Mo4S4SeTe3 (Cm)

The starting structure is that of MoS2 (P6_3/mmc), with 3/8 of the S replaced by Te and 1/8 of the S replaced by Se in one ordered arrangement.

VASP relaxed the cell in PBE+D3(BJ), with PBE PAW potentials (S, Se, Mo_sv, Te), a 450 eV cutoff, Gaussian smearing of 0.02 eV. A copy was also relaxed with the machine-learned potential SevenNet-l3i5+D3(BJ).

Computing times, on virtual CPUs of a shared server
Method | k-points | One run
PBE+D3(BJ) (VASP) | 8×5×8 | not given
GLLB-SC (GPAW) | 8×5×8 | 20 min on 8 CPUs
SevenNet-l3i5+D3(BJ) | n/a | under 1 s on 1 CPU
One run is the wall time to compute the 12-atom cell from scratch, at fixed geometry with those k-points, plus any analysis of its bands, orbitals and charges, which differs between methods.

Spin-orbit coupling is left out of the properties listed below, though the crystal holds Te. The formation energy's elemental references include the S8 molecule.

Property | Method and value
Band gap (eV) | PBE+D3(BJ) gives 0.30
Formation energy (eV/atom) | PBE+D3(BJ) gives −0.645, SevenNet-l3i5+D3(BJ) gives −0.653
Volume per atom (Å³) | PBE+D3(BJ) gives 20.11, SevenNet-l3i5+D3(BJ) gives 20.01
Bulk modulus (GPa) | SevenNet-l3i5+D3(BJ) gives 49

In PBE+D3(BJ) the gap is indirect; the valence edge is mainly Te p and Mo d; the conduction edge is mainly Mo d.

At 0 K, SevenNet-l3i5+D3(BJ) finds no imaginary vibration in a supercell of 24 atoms.

{"space_group": "Cm (No. 8)", "abc_angstrom": [26.447, 3.288, 5.679], "angles": [90, 102.24, 90], "sites": [["S", "2a", 0.1864, 0, 0.8525], ["S", "2a", 0.0682, 0, 0.7366], ["S", "2a", 0.3131, 0, 0.6457], ["S", "2a", 0.6852, 0, 0.3529], ["Se", "2a", 0.5619, 0, 0.2304], ["Mo", "2a", 0.6272, 0, 0.9581], ["Mo", "2a", 0.3712, 0, 0.0288], ["Mo", "2a", 0.1271, 0, 0.4645], ["Mo", "2a", 0.8709, 0, 0.5448], ["Te", "2a", 0.7981, 0, 0.1324], ["Te", "2a", 0.9437, 0, 0.277], ["Te", "2a", 0.4471, 0, 0.7763]]}